Nb4Ni2B (Fd-3m)

The starting structure is that of Nb4Co2C (Fd-3m), with Co replaced by Ni, and C replaced by B.

VASP relaxed the atoms and the lattice in PBE, with PBE PAW potentials (B, Ni_pv, Nb_pv), a 520 eV cutoff, Gaussian smearing of 0.1 eV and 4×4×4 k-points along the computed cell's own vectors. The spins are collinear and spin–orbit coupling is left out, so no moment has an orbital part. An atom's moment is the part within a sphere round it, so the atoms' moments needn't add up to the cell's.

Computing times, on virtual CPUs of a shared server
Method | k-points | Work | Runs | Total CPU time
PBE (VASP) | 4×4×4 | 1 cell of 28 atoms, relaxed | 4 | 4.4 h
A total includes any relaxation, mostly from another method's geometry, and further runs for band edges, spin states, other properties or references, whose cells and meshes can differ.

The PBE formation energy is against the pure elements, each relaxed by the same method, and has no fitted corrections. In a test on known compounds, such values lay typically 0.05 eV per atom from measured enthalpies, and over 0.18 in one case of ten. It doesn't show whether the crystal is stable against other compounds.

The crystal is cubic (Fd-3m). Its 28-atom cell in extended XYZ format, in Å:
28
Lattice="0 5.9157 5.9157 5.9157 0 5.9157 5.9157 5.9157 0" pbc="T T T"
B 7.395 4.437 4.437
B 4.437 7.395 4.437
B 4.437 4.437 7.395
B 7.395 7.395 7.395
Ni 10.892 6.855 6.855
Ni 6.855 10.892 6.855
Ni 6.855 6.855 10.892
Ni 10.892 10.892 10.892
Ni 3.897 2.019 2.019
Ni 2.019 3.897 2.019
Ni 2.019 2.019 3.897
Ni 3.897 3.897 3.897
Nb 1.479 4.437 4.437
Nb 4.437 1.479 4.437
Nb 4.437 4.437 1.479
Nb 1.479 1.479 1.479
Nb 5.916 5.916 3.696
Nb 5.916 5.916 8.135
Nb 5.916 3.696 5.916
Nb 5.916 8.135 5.916
Nb 3.696 5.916 5.916
Nb 8.135 5.916 5.916
Nb 8.874 8.874 11.093
Nb 8.874 8.874 6.654
Nb 8.874 11.093 8.874
Nb 8.874 6.654 8.874
Nb 11.093 8.874 8.874
Nb 6.654 8.874 8.874

Spin moments in μB, in the same order of atoms:
PBE: 0.00 0.00 0.00 0.00 0.00 0.00 0.00 0.00 0.00 0.00 0.00 0.00 0.00 0.00 0.00 0.00 0.00 0.00 0.00 0.00 0.00 0.00 0.00 0.00 0.00 0.00 0.00 0.00

Property | Method and value
Net spin moment of the 28-atom cell | PBE gives 0.00 μB
Formation energy | PBE gives −0.234 eV/atom
Volume | PBE gives 14.79 Å³ per atom

In PBE the state given has no atom with a moment of 0.1 μB or more, and no gap or one of under 0.1 eV. Its spins started with sizes of 1.5 μB on Ni. The crystal was first relaxed from a start with parallel spins, and two other patterns of signs were then tried at that geometry. Both ended with much the same moments as the first. An order that wasn't tried may lie lower. The relaxation kept the symmetry of the atoms and their starting spins. Any distortions of under 0.02 Å were then averaged out.